Relaxed structures: Y5RuAg4

The outermost plane of Ag on both faces of a (101) film of Y5RuAg4 was replaced by Cu, Zn or Au. The film has 30 atoms in its cell. They relaxed, at the in-plane lattice that an earlier step gave it.

A (101) film of Y5RuAg4, about 10 Å thick (on the ordered crystal's own axes), relaxed in PBEsol:
30
Lattice="18.3959 0 0 0 3.4997 0 0 0 22.6954" pbc="T T F"
Ag 1.358 1.75 6.385
Y 10.086 0 6.903
Ag 4.941 1.75 7.202
Y 13.945 0 7.411
Y 17.624 0 7.755
Y 2.77 0 8.344
Ru 8.831 1.75 8.406
Ag 11.898 1.75 8.697
Y 6.781 0 9.018
Ag 15.63 1.75 9.238
Ag 0.672 1.75 9.814
Ag 4.37 1.75 10.236
Y 9.865 0 10.389
Y 13.464 0 10.844
Y 17.064 0 11.348
Ru 7.866 1.75 11.348
Y 2.268 0 11.852
Y 5.868 0 12.307
Ag 11.363 1.75 12.46
Ag 15.061 1.75 12.881
Ag 0.103 1.75 13.458
Y 8.952 0 13.677
Ag 3.835 1.75 13.998
Ru 6.902 1.75 14.289
Y 12.963 0 14.351
Y 16.505 0 14.94
Y 1.788 0 15.284
Ag 10.792 1.75 15.493
Y 5.647 0 15.792
Ag 14.375 1.75 16.31

A (101) film of Y5RuAg4, about 10 Å thick (on the ordered crystal's own axes), relaxed in r2SCAN:
30
Lattice="18.3959 0 0 0 3.4997 0 0 0 22.6954" pbc="T T F"
Ag 1.476 1.75 6.23
Y 10.051 0 6.8
Ag 4.992 1.75 7.083
Y 13.976 0 7.294
Y 17.684 0 7.66
Y 2.807 0 8.307
Ru 8.778 1.75 8.309
Ag 11.913 1.75 8.595
Y 6.746 0 9.021
Ag 15.68 1.75 9.148
Ag 0.682 1.75 9.788
Y 9.858 0 10.317
Ag 4.348 1.75 10.285
Y 13.496 0 10.796
Y 17.064 0 11.348
Ru 7.866 1.75 11.348
Y 2.237 0 11.899
Y 5.875 0 12.378
Ag 11.385 1.75 12.411
Ag 15.051 1.75 12.908
Ag 0.053 1.75 13.547
Y 8.987 0 13.674
Ag 3.819 1.75 14.1
Y 12.926 0 14.388
Ru 6.954 1.75 14.387
Y 16.444 0 15.035
Y 1.756 0 15.401
Ag 10.741 1.75 15.613
Y 5.682 0 15.896
Ag 14.256 1.75 16.466

A (101) film of Y5RuAg4, about 10 Å thick (on the ordered crystal's own axes), with Cu for the outermost Ag, relaxed in PBEsol:
30
Lattice="18.3959 0 0 0 3.4997 0 0 0 22.8934" pbc="T T F"
Cu 1.206 1.75 6.848
Y 10.043 0 6.984
Ag 5.056 1.75 7.324
Y 13.922 0 7.525
Y 17.605 0 7.869
Y 2.788 0 8.387
Ru 8.811 1.75 8.496
Ag 11.867 1.75 8.783
Y 6.776 0 9.16
Ag 15.593 1.75 9.364
Ag 0.705 1.75 9.894
Ag 4.343 1.75 10.339
Y 9.87 0 10.473
Y 13.451 0 10.957
Y 17.064 0 11.447
Ru 7.866 1.75 11.447
Y 2.282 0 11.936
Y 5.862 0 12.42
Ag 11.39 1.75 12.555
Ag 15.028 1.75 13
Ag 0.14 1.75 13.529
Y 8.956 0 13.733
Ag 3.866 1.75 14.111
Ru 6.922 1.75 14.397
Y 12.945 0 14.507
Y 16.523 0 15.024
Y 1.811 0 15.368
Ag 10.677 1.75 15.57
Y 5.69 0 15.91
Cu 14.527 1.75 16.045

A (101) film of Y5RuAg4, about 10 Å thick (on the ordered crystal's own axes), with Cu for the outermost Ag, relaxed in r2SCAN:
30
Lattice="18.3959 0 0 0 3.4997 0 0 0 22.8934" pbc="T T F"
Cu 1.326 1.75 6.668
Y 10.039 0 6.89
Ag 5.049 1.75 7.218
Y 13.967 0 7.403
Y 17.679 0 7.752
Y 2.791 0 8.364
Ru 8.774 1.75 8.404
Ag 11.9 1.75 8.688
Y 6.75 0 9.147
Ag 15.662 1.75 9.27
Ag 0.69 1.75 9.881
Y 9.866 0 10.41
Ag 4.336 1.75 10.376
Y 13.49 0 10.908
Y 17.064 0 11.447
Ru 7.866 1.75 11.447
Y 2.243 0 11.985
Y 5.866 0 12.484
Ag 11.397 1.75 12.517
Ag 15.043 1.75 13.013
Ag 0.071 1.75 13.624
Y 8.983 0 13.746
Ag 3.833 1.75 14.206
Y 12.942 0 14.53
Ru 6.959 1.75 14.489
Y 16.449 0 15.141
Y 1.766 0 15.49
Ag 10.684 1.75 15.675
Y 5.694 0 16.004
Cu 14.407 1.75 16.226

A (101) film of Y5RuAg4, about 10 Å thick (on the ordered crystal's own axes), with Zn for the outermost Ag, relaxed in PBEsol:
30
Lattice="18.3959 0 0 0 3.4997 0 0 0 22.8934" pbc="T T F"
Zn 1.45 1.75 6.541
Y 10.083 0 6.996
Ag 4.879 1.75 7.305
Y 13.956 0 7.505
Y 17.668 0 7.82
Y 2.764 0 8.482
Ru 8.824 1.75 8.494
Ag 11.9 1.75 8.782
Y 6.773 0 9.117
Ag 15.655 1.75 9.309
Ag 0.652 1.75 9.89
Ag 4.391 1.75 10.372
Y 9.863 0 10.474
Y 13.48 0 10.907
Y 17.064 0 11.447
Ru 7.866 1.75 11.447
Y 2.253 0 11.987
Y 5.87 0 12.419
Ag 11.342 1.75 12.521
Ag 15.081 1.75 13.003
Ag 0.077 1.75 13.584
Y 8.959 0 13.777
Ag 3.833 1.75 14.112
Y 12.968 0 14.411
Ru 6.909 1.75 14.4
Y 16.461 0 15.073
Y 1.777 0 15.389
Ag 10.854 1.75 15.589
Y 5.649 0 15.898
Zn 14.283 1.75 16.352

A (101) film of Y5RuAg4, about 10 Å thick (on the ordered crystal's own axes), with Zn for the outermost Ag, relaxed in r2SCAN:
30
Lattice="18.3959 0 0 0 3.4997 0 0 0 22.8934" pbc="T T F"
Zn 1.732 1.75 6.486
Y 10.013 0 6.857
Ag 4.849 1.75 7.151
Y 14.007 0 7.365
Y 17.797 0 7.723
Ru 8.718 1.75 8.351
Y 2.84 0 8.551
Ag 11.896 1.75 8.629
Y 6.696 0 9.131
Ag 15.752 1.75 9.166
Ag 0.669 1.75 9.897
Y 9.828 0 10.349
Ag 4.381 1.75 10.548
Y 13.516 0 10.795
Y 17.064 0 11.447
Ru 7.866 1.75 11.447
Y 2.217 0 12.099
Ag 11.352 1.75 12.345
Y 5.905 0 12.545
Ag 15.064 1.75 12.996
Ag 18.377 1.75 13.727
Y 9.037 0 13.762
Y 12.892 0 14.342
Ag 3.837 1.75 14.265
Ru 7.015 1.75 14.542
Y 16.332 0 15.171
Y 1.726 0 15.529
Ag 10.884 1.75 15.743
Y 5.72 0 16.037
Zn 14.001 1.75 16.407

A (101) film of Y5RuAg4, about 10 Å thick (on the ordered crystal's own axes), with Au for the outermost Ag, relaxed in PBEsol:
30
Lattice="18.3959 0 0 0 3.4997 0 0 0 22.8934" pbc="T T F"
Au 1.185 1.75 6.673
Y 10.054 0 6.992
Ag 5.087 1.75 7.319
Y 13.924 0 7.522
Y 17.584 0 7.872
Y 2.792 0 8.335
Ru 8.818 1.75 8.502
Ag 11.878 1.75 8.789
Y 6.786 0 9.164
Ag 15.575 1.75 9.381
Ag 0.707 1.75 9.939
Ag 4.333 1.75 10.305
Y 9.876 0 10.481
Y 13.442 0 10.975
Y 17.064 0 11.447
Ru 7.866 1.75 11.447
Y 2.291 0 11.919
Y 5.856 0 12.412
Ag 11.4 1.75 12.589
Ag 15.026 1.75 12.955
Ag 0.158 1.75 13.513
Y 8.947 0 13.73
Ag 3.855 1.75 14.105
Ru 6.914 1.75 14.392
Y 12.941 0 14.559
Y 16.545 0 15.022
Y 1.809 0 15.372
Ag 10.646 1.75 15.574
Y 5.679 0 15.902
Au 14.548 1.75 16.22

A (101) film of Y5RuAg4, about 10 Å thick (on the ordered crystal's own axes), with Au for the outermost Ag, relaxed in r2SCAN:
30
Lattice="18.3959 0 0 0 3.4997 0 0 0 22.8934" pbc="T T F"
Au 1.299 1.75 6.544
Y 10.001 0 6.876
Ag 5.206 1.75 7.21
Y 13.964 0 7.39
Y 17.661 0 7.783
Y 2.862 0 8.301
Ru 8.734 1.75 8.384
Ag 11.889 1.75 8.661
Y 6.736 0 9.198
Ag 15.638 1.75 9.28
Ag 0.733 1.75 9.917
Y 9.869 0 10.382
Ag 4.297 1.75 10.388
Y 13.484 0 10.905
Y 17.064 0 11.447
Ru 7.866 1.75 11.447
Y 2.248 0 11.989
Y 5.864 0 12.512
Ag 11.436 1.75 12.505
Ag 15 1.75 12.976
Ag 0.095 1.75 13.614
Y 8.997 0 13.695
Ag 3.844 1.75 14.232
Ru 6.999 1.75 14.51
Y 12.87 0 14.592
Y 16.468 0 15.111
Y 1.769 0 15.503
Ag 10.527 1.75 15.684
Y 5.731 0 16.017
Au 14.434 1.75 16.349
